Crystal record: NbVSi2 (Immm)

NbVSi2 was derived from TiVSi2 (Pmm2; itself made from TiSi by substitution) by replacing Ti by Nb.

Method
We optimised the atoms and lattice with plane-wave PBEsol in VASP, keeping the symmetry. For comparison we relaxed it with the machine-learned potential PET-MAD-S 1.6.

Computing times, on virtual CPUs of a shared server
Method | k-points | One run
PBEsol (VASP) | 14×14×14 | not given
r2SCAN (GPAW) | 14×14×14 | 7 min on 8 CPUs
PET-MAD-S 1.6 | n/a | under 1 s on 1 CPU
One run is the wall time to compute the 4-atom cell from scratch, at fixed geometry with those k-points, plus any analysis of its bands, orbitals and charges, which differs between methods.

A machine-learned potential finds that this structure, once disturbed, distorts and gains at least 35 meV per atom. The density of states is a broadened average over interpolated bands, and can be 20% or more from the value at the Fermi level itself. The Fermi velocity is from interpolated bands, which at times puts it 10 to 20% too low.

Structure
The crystal is orthorhombic (Immm). Its primitive cell in POSCAR format:
NbVSi2
1.0
-1.6768 -3.7918 2.2157
1.6768 -3.7918 -2.2157
1.6768 3.7918 2.2157
Si Nb V
2 1 1
Direct
0.7925 0.2418 0.5508
0.309 0.7582 0.5508
0.0508 0 0.0508
0.5508 0.5 0.0508

Properties
Property | PBEsol | PET-MAD-S 1.6
Formation energy (eV/atom) | −0.371 | −0.267
Volume per atom (Å³) | 14.09 | 14.41
Density of states at E_F (states/eV per atom) | 0.62 | n/a
Highest phonon at Γ (cm⁻¹) | n/a | 391
Mean Fermi velocity (10⁵ m/s) | 5.3 | n/a

It has no band gap in PBEsol, and the states at the Fermi level are mainly V d and Nb d.

Stability
At 0 K, local-orbital vdW-DF-cx in the program SIESTA finds it unstable, with imaginary vibration at the zone centre (down to 49i cm⁻¹).